Relaxed structures: Ga3AlP2As2

In Ga3AlP2As2, a fraction x of the Ga atoms was replaced by In. Every composition used one cell of 8 atoms with 3 of these sites, and the atoms and the lattice relaxed.

Ga3AlP2As2 (Fmm2), relaxed in vdW-DF2 (VASP):
{"group": "Fmm2", "cell": {"a": 8.128, "b": 8.136, "c": 11.518}, "sites": [["Al", "4a", 0, 0, 0.9942], ["As", "8c", 0, 0.247, 0.124], ["Ga", "4a", 0, 0, 0.4962], ["Ga", "8b", 0.25, 0.25, 0.2547], ["P", "8d", 0.2478, 0, 0.8761]]}

Ga3AlP2As2 (Fmm2), relaxed in r2SCANh (VASP):
{"group": "Fmm2", "cell": {"a": 7.846, "b": 7.849, "c": 11.113}, "sites": [["Al", "4a", 0, 0, 0.0048], ["As", "8d", 0.2494, 0, 0.875], ["Ga", "4a", 0, 0, 0.5035], ["Ga", "8b", 0.25, 0.25, 0.2459], ["P", "8c", 0, 0.2495, 0.6249]]}

InGa2AlP2As2 (Fmm2), relaxed in HSE06 (VASP):
{"group": "Fmm2", "cell": {"a": 8.009, "b": 8.029, "c": 11.363}, "sites": [["Al", "4a", 0, 0, 0.0053], ["As", "8d", 0.2366, 0, 0.8701], ["Ga", "8b", 0.25, 0.25, 0.246], ["In", "4a", 0, 0, 0.5033], ["P", "8c", 0, 0.2377, 0.1296]]}

InGa2AlP2As2 (Fmm2), relaxed in PBEsol (VASP):
{"group": "Fmm2", "cell": {"a": 7.983, "b": 8.009, "c": 11.344}, "sites": [["Al", "4a", 0, 0, 0.9942], ["As", "8d", 0.2366, 0, 0.1303], ["Ga", "8b", 0.25, 0.25, 0.2542], ["In", "4a", 0, 0, 0.4967], ["P", "8c", 0, 0.2382, 0.87]]}

InGa2AlP2As2 (Fmm2), relaxed in r2SCAN (VASP):
{"group": "Fmm2", "cell": {"a": 8.003, "b": 8.025, "c": 11.352}, "sites": [["Al", "4a", 0, 0, 0.0054], ["As", "8d", 0.2363, 0, 0.8699], ["Ga", "8b", 0.25, 0.25, 0.246], ["In", "4a", 0, 0, 0.5033], ["P", "8c", 0, 0.2374, 0.1298]]}

InGa2AlP2As2 (Fmm2), relaxed in vdW-DF2 (VASP):
{"group": "Fmm2", "cell": {"a": 8.293, "b": 8.306, "c": 11.728}, "sites": [["Al", "4a", 0, 0, 0.0069], ["As", "8d", 0.2341, 0, 0.8713], ["Ga", "8b", 0.25, 0.25, 0.2456], ["In", "4a", 0, 0, 0.5028], ["P", "8c", 0, 0.2357, 0.1284]]}

InGa2AlP2As2 (Fmm2), relaxed in r2SCANh (VASP):
{"group": "Fmm2", "cell": {"a": 7.983, "b": 8.006, "c": 11.333}, "sites": [["Al", "4a", 0, 0, 0.0052], ["As", "8d", 0.2365, 0, 0.8699], ["Ga", "8b", 0.25, 0.25, 0.2461], ["In", "4a", 0, 0, 0.5032], ["P", "8c", 0, 0.2376, 0.1298]]}

In2GaAlP2As2 (C2), relaxed in HSE06 (VASP):
{"group": "C2", "cell": {"a": 8.18, "b": 11.509, "c": 5.783, "beta": 134.99}, "sites": [["Al", "2a", 0, 0.9946, 0], ["As", "4c", 0.2495, 0.1248, 0.0263], ["Ga", "2b", 0, 0.7549, 0.5], ["In", "2a", 0, 0.4972, 0], ["In", "2b", 0, 0.2532, 0.5], ["P", "4c", 0.225, 0.8752, 0.4751]]}

In2GaAlP2As2 (C2), relaxed in PBEsol (VASP):
{"group": "C2", "cell": {"a": 8.163, "b": 11.492, "c": 5.772, "beta": 134.98}, "sites": [["Al", "2a", 0, 0.9942, 0], ["As", "4c", 0.2499, 0.625, 0.9728], ["Ga", "2b", 0, 0.7553, 0.5], ["In", "2a", 0, 0.4971, 0], ["In", "2b", 0, 0.2533, 0.5], ["P", "4c", 0.2251, 0.875, 0.4761]]}

In2GaAlP2As2 (C2), relaxed in r2SCAN (VASP):
{"group": "C2", "cell": {"a": 8.187, "b": 11.507, "c": 5.787, "beta": 134.98}, "sites": [["Al", "2a", 0, 0.0054, 0], ["As", "4c", 0.2496, 0.8752, 0.472], ["Ga", "2b", 0, 0.2451, 0.5], ["In", "2a", 0, 0.5029, 0], ["In", "2b", 0, 0.7468, 0.5], ["P", "4c", 0.224, 0.1248, 0.9736]]}

In2GaAlP2As2 (C2), relaxed in vdW-DF2 (VASP):
{"group": "C2", "cell": {"a": 8.468, "b": 11.904, "c": 5.988, "beta": 134.94}, "sites": [["Al", "2a", 0, 0.007, 0], ["As", "4c", 0.2469, 0.8761, 0.4673], ["Ga", "2b", 0, 0.2442, 0.5], ["In", "2a", 0, 0.5022, 0], ["In", "2b", 0, 0.7467, 0.5], ["P", "4c", 0.2227, 0.1238, 0.9748]]}

In3AlP2As2 (Fmm2), relaxed in HSE06 (VASP):
{"group": "Fmm2", "cell": {"a": 8.31, "b": 8.338, "c": 11.768}, "sites": [["Al", "4a", 0, 0, 0.9947], ["As", "8c", 0, 0.2362, 0.1195], ["In", "4a", 0, 0, 0.4976], ["In", "8b", 0.25, 0.25, 0.2541], ["P", "8d", 0.2375, 0, 0.8802]]}

In3AlP2As2 (Fmm2), relaxed in vdW-DF2 (VASP):
{"group": "Fmm2", "cell": {"a": 8.598, "b": 8.645, "c": 12.196}, "sites": [["Al", "4a", 0, 0, 0.9931], ["As", "8c", 0, 0.2334, 0.1186], ["In", "4a", 0, 0, 0.4982], ["In", "8b", 0.25, 0.25, 0.2547], ["P", "8d", 0.2349, 0, 0.881]]}

In3AlP2As2 (Fmm2), relaxed in r2SCANh (VASP):
{"group": "Fmm2", "cell": {"a": 8.296, "b": 8.324, "c": 11.744}, "sites": [["Al", "4a", 0, 0, 0.9948], ["As", "8c", 0, 0.2361, 0.1195], ["In", "4a", 0, 0, 0.4976], ["In", "8b", 0.25, 0.25, 0.2541], ["P", "8d", 0.2373, 0, 0.8802]]}
